Relaxed structures: ZnIn2Se4

One point defect at a time was put into ZnIn2Se4: In-on-Zn antisite; In vacancy (site 1 of 2); Se interstitial. The perfect cell has 35 atoms. Its lattice was held, and the atoms relaxed.

A neutral In vacancy (site 1 of 2) in ZnIn2Se4 (I-4), 35-atom cell, spin-polarized, relaxed in PBEsol (GPAW):
34
Lattice="8.5021 -2.834 -5.7397 -2.834 -8.5021 -5.7397 2.834 8.5021 -5.7397" pbc="T T T"
Se 7.262 -4.304 -15.615
In 5.788 -2.663 -14.178
Se 9.831 1.426 -13.102
Se 4.217 -4.365 -12.944
Se 7.27 -1.099 -12.729
Zn 5.805 -5.692 -11.634
In 2.803 -2.792 -11.425
In 8.462 2.885 -11.422
Zn 11.289 5.654 -11.443
Zn 5.636 0.035 -11.347
Se 7.807 -4.21 -10.925
Se 4.521 -7.077 -9.999
Se 1.157 -4.132 -9.914
Se 1.089 1.493 -9.857
Se 6.838 1.576 -9.856
Se 4.271 -1.415 -9.794
Se 4.525 3.987 -9.822
In 8.448 -0.159 -8.736
In 2.812 -5.673 -8.59
In 2.527 -0.051 -8.313
Se -1.336 -4.299 -7.325
Se 6.939 -1.686 -7.254
Se 1.326 -7.341 -7.236
Se 4.294 -3.999 -7.242
Se 4.218 1.594 -7.203
Se 4.353 7.377 -7.249
Se 0.987 -1.936 -6.883
Zn 2.732 2.958 -5.756
In 5.684 0.022 -5.728
In -0.004 -5.78 -5.638
Zn 2.849 -2.952 -5.567
Se 1.125 1.393 -4.869
Se 4.067 -1.308 -4.172
In 0.127 -2.744 -3.001

A neutral Se interstitial in ZnIn2Se4 (I-4), 35-atom cell, relaxed in PBEsol (GPAW):
36
Lattice="8.5021 -2.834 -5.7397 -2.834 -8.5021 -5.7397 2.834 8.5021 -5.7397" pbc="T T T"
Se 7.389 -4.447 -15.621
In 5.748 -2.885 -14.361
Se 7.44 -1.29 -13.206
Se 9.746 1.142 -12.911
In 2.701 -3.046 -11.999
Zn 6.002 0.135 -11.936
Zn 5.691 -5.71 -11.579
Zn 0.097 -0.112 -11.391
In 8.448 -2.807 -11.348
In 8.5 2.776 -11.325
Se 3.957 -0.934 -11.197
Se 6.66 -4.118 -10
Se 1.298 -3.94 -10.035
Se 6.787 1.349 -9.984
Se 4.546 -7.091 -9.915
Se 1.347 1.398 -9.924
Se 4.355 4.125 -9.865
Se 4.536 -1.773 -9.066
In 3.017 -5.356 -8.719
In 8.442 -0.047 -8.521
In 2.817 -0.029 -8.27
Se 1.512 -7.07 -7.517
Se 7.059 3.821 -7.515
Se -1.273 -4.109 -7.277
Se 4.335 1.701 -7.06
Se 4.393 -3.978 -7.008
Se 1.228 -1.677 -7.045
Se 7.049 -1.631 -7.021
In 0.083 -5.776 -5.777
In 5.673 0.044 -5.58
Zn 2.816 2.925 -5.592
Zn 2.776 -2.829 -5.547
Se 4.051 -1.324 -4.072
Se 1.618 1.35 -4.135
In -0.279 -2.895 -2.964
Se 1.277 -1.252 -1.746
